Relaxed structures: IrPdGe2

Films of IrPdGe2 were cut with (010) or (100) faces. Each has the bulk's composition, and bare surfaces. Indices refer to the conventional cell of the ordered crystal (Pmn21). The in-plane lattice was held at the bulk's, and all atoms relaxed.

The (010) surface of IrPdGe2 (Pmn21), 11.1 Å film, relaxed in r2SCAN:
16
Lattice="6.236 0 0 0 3.6387 0 0 0 23.3558" pbc="T T F"
Ge 1.912 0 6.457
Pd 5.674 0 7.403
Ir 2.986 1.819 7.579
Ge 0.699 1.819 8.562
Ge 3.879 0 9.154
Ir 6.187 0 10.249
Pd 2.457 1.819 10.333
Ge 4.841 1.819 11.316
Ge 1.723 0 12.04
Pd 5.575 0 13.023
Ir 3.069 1.819 13.107
Ge 0.761 1.819 14.202
Ge 3.817 0 14.794
Ir 6.104 0 15.777
Pd 2.556 1.819 15.953
Ge 5.03 1.819 16.899

The (010) surface of IrPdGe2 (Pmn21), 11.1 Å film, relaxed in PBEsol:
16
Lattice="6.184 0 0 0 3.629 0 0 0 23.3558" pbc="T T F"
Ge 1.868 0 6.554
Pd 5.576 0 7.423
Ir 3.053 1.815 7.618
Ge 0.684 1.815 8.536
Ge 3.832 0 9.206
Ir 6.161 0 10.254
Pd 2.408 1.815 10.34
Ge 4.814 1.815 11.309
Ge 1.722 0 12.047
Pd 5.5 0 13.016
Ir 3.069 1.815 13.102
Ge 0.74 1.815 14.15
Ge 3.776 0 14.82
Ir 6.145 0 15.738
Pd 2.484 1.815 15.933
Ge 4.96 1.815 16.802

The (100) surface of IrPdGe2 (Pmn21), 10.9 Å film, relaxed in r2SCAN:
24
Lattice="5.5634 0 0 0 6.236 0 0 0 22.072" pbc="T T F"
Ge 3.038 4.769 6.484
Ge 0.316 0.895 6.569
Pd 4.047 2.537 6.589
Ir 1.303 3.066 6.749
Ir 4.17 6.18 8.147
Ge 5.21 3.849 8.328
Pd 1.39 5.591 8.313
Ge 2.461 1.719 8.352
Ge 0.246 0.733 10.082
Ir 1.389 3.098 10.138
Ge 3.157 4.9 10.096
Pd 4.149 2.499 10.195
Pd 1.414 5.617 11.877
Ir 4.175 6.216 11.934
Ge 2.406 1.782 11.976
Ge 5.317 3.851 11.99
Ge 0.353 0.731 13.744
Ge 3.102 4.836 13.72
Pd 4.173 2.473 13.759
Ir 1.394 3.062 13.925
Ir 4.261 6.184 15.323
Ge 5.248 4.013 15.503
Pd 1.516 5.654 15.483
Ge 2.526 1.651 15.588

The (100) surface of IrPdGe2 (Pmn21), 10.9 Å film, relaxed in PBEsol:
24
Lattice="5.5403 0 0 0 6.184 0 0 0 22.072" pbc="T T F"
Ge 3.053 4.741 6.487
Ge 0.346 0.868 6.567
Pd 4.042 2.5 6.599
Ir 1.301 3.059 6.744
Ir 4.17 6.147 8.169
Ge 5.183 3.808 8.341
Pd 1.403 5.532 8.318
Ge 2.45 1.717 8.361
Ge 0.267 0.717 10.083
Ir 1.372 3.091 10.138
Ge 3.151 4.865 10.1
Pd 4.121 2.457 10.194
Pd 1.419 5.549 11.878
Ir 4.169 6.183 11.934
Ge 2.389 1.773 11.972
Ge 5.274 3.809 11.989
Ge 0.357 0.717 13.731
Ge 3.091 4.809 13.711
Pd 4.137 2.44 13.754
Ir 1.37 3.055 13.903
Ir 4.239 6.151 15.328
Ge 5.194 3.96 15.505
Pd 1.498 5.592 15.473
Ge 2.487 1.649 15.585
